Orthorhombic NbCrP from first principles

The starting structure is Materials Project mp-20144.

Method
VASP relaxed the atoms and the lattice in PBE, with PBE PAW potentials (P, Cr_pv, Nb_pv), a 520 eV cutoff, Gaussian smearing of 0.1 eV and 4×8×4 k-points along the computed cell's own vectors. The spins are collinear and spin–orbit coupling is left out, so no moment has an orbital part. An atom's moment is the part within a sphere round it, so the atoms' moments needn't add up to the cell's. In a test, such moments on V to Ni lay typically 0.2 to 0.4 μB from measured ordered moments. In a test, a search of spin orders like the one below ended with antiparallel spins for three in four known antiferromagnets, and with parallel ones for seven in eight ferromagnets.

Computing times, on virtual CPUs of a shared Intel Xeon server
Method | k-points | Work | Runs | Total CPU time
PBE (VASP) | 4×8×4 | 1 cell of 12 atoms, relaxed | 7 | 4.2 h
A total includes any relaxation, mostly from another method's geometry, and further runs for band edges, spin states, other properties or references, whose cells and meshes can differ.

The PBE formation energy is against the pure elements, each relaxed by the same method, and has no fitted corrections. In a test on known compounds, such values lay typically 0.05 eV per atom from measured enthalpies, and over 0.18 in one case of ten. It doesn't show whether the crystal is stable against other compounds.

Structure
The crystal is orthorhombic, Pnma (No. 62), with a = 6.282 Å, b = 3.541 Å, c = 7.394 Å. These and the sites are of the conventional cell, and the computed one has 12 atoms.

Element | Site | Position | Spin moment in PBE (μB)
P | 4c | 0.2704, 1/4, 0.3687 | −0.03
Cr | 4c | 0.1424, 1/4, 0.0595 | 1.39
Nb | 4c | 0.0305, 1/4, 0.6725 | −0.01

Results
Net spin moment of the 12-atom cell: PBE gives 5.77 μB
Formation energy: PBE gives −0.728 eV/atom
Volume: PBE gives 13.70 Å³ per atom

In PBE the state given has parallel spins, and no gap or one of under 0.1 eV. Its spins started with sizes of 3 μB on Cr. The crystal was first relaxed from a start with parallel spins, and two other patterns of signs were then tried at that geometry. The first state is the one given. The nearest other had antiparallel spins that cancel, and lay 12 meV per atom of Cr above it. An order that wasn't tried may lie lower. The relaxation kept the symmetry of the atoms and their starting spins. Any distortions of under 0.02 Å were then averaged out.

Experiment
The measured lattice constant b is 3.5255 Å at 300 K (Kuwata et al., 2020), while PBE gives 3.541 Å. The measured lattice constant a is 6.2275 Å at 300 K (Kuwata et al., 2020), while PBE gives 6.282 Å. The measured lattice constant c is 7.3775 Å at 300 K (Kuwata et al., 2020), while PBE gives 7.394 Å.